Tetragonal Cs2SiCl5I from first principles

Cs2SiCl5I was modelled from Cs2GeCl5I (I4mm) by replacing Ge by Si.

How was it computed?
The geometry is from r2SCAN (our DFT code, 500 eV cutoff) under symmetry constraints. Values from the hybrid HSE06 (our DFT code) and PBEsol (our DFT code) follow a separate relaxation.

Computing times, on virtual CPUs of a shared AMD EPYC server
Method | k-points | One run
r2SCAN (our DFT code) | 5×5×5 | 60 s on 1 CPU
PBEsol (our DFT code) | 5×5×5 | 37 s on 1 CPU
DD-r2SCANH (VASP) | 3×3×3 | not given
HSE06 (our DFT code) | 2×2×2 | 35 s on 1 CPU
One run is the wall time to compute the 9-atom cell from scratch, at fixed geometry with those k-points, plus any analysis of its bands, orbitals and charges, which differs between methods. One run of DD-r2SCANH (VASP) leaves out the run for its permittivity. Semilocal runs correct the energies, forces and stresses of HSE06 (our DFT code) for a coarse k-mesh, and a single run's time leaves them out.

Spin-orbit coupling is left out of the properties listed below, though the crystal holds I. The formation energy's elemental references include the I2 molecule. The HSE06 k-mesh is coarse, which can put its gap about 0.05 eV off.

Where are the atoms?
The crystal is tetragonal (I4mm). Its primitive cell in JSON:
{"lattice_angstrom": [[-7.4002, -0.0202, 0.0], [0.5217, -7.3818, 0.0], [3.4392, 3.701, 5.4072]], "species": ["Cl", "Cl", "Cl", "Cl", "Cl", "Si", "I", "Cs", "Cs"], "fractional": [[0.9733, 0.9733, 0.0], [0.9566, 0.5446, 0.0], [0.9566, 0.9566, 0.412], [0.5446, 0.9566, 0.0], [0.5446, 0.5446, 0.588], [0.755, 0.755, 0.0], [0.4843, 0.4843, 0.0], [0.5003, 0.0003, 0.5], [0.0003, 0.5003, 0.5]]}

What does the calculation predict?
Property | r2SCAN | HSE06 | PBEsol
Band gap (eV) | 2.53 | 3.42 | 2.08
Formation energy (eV/atom) | −1.678 | −1.545 | −1.546
Volume per atom (Å³) | 32.83 | 34.29 | 31.44
Mean static permittivity | 6.0 | n/a | 6.9
Bulk modulus (GPa) | n/a | 9 | 11

In r2SCAN the gap is direct; the valence edge is mainly I p; the conduction edge is mainly Si s and Cl p. The hybrid DD-r2SCANH in the program VASP disagrees on the band gap, giving 4.80 eV.

What is known of its stability?
At 0 K, r2SCAN finds no imaginary vibration at the zone centre.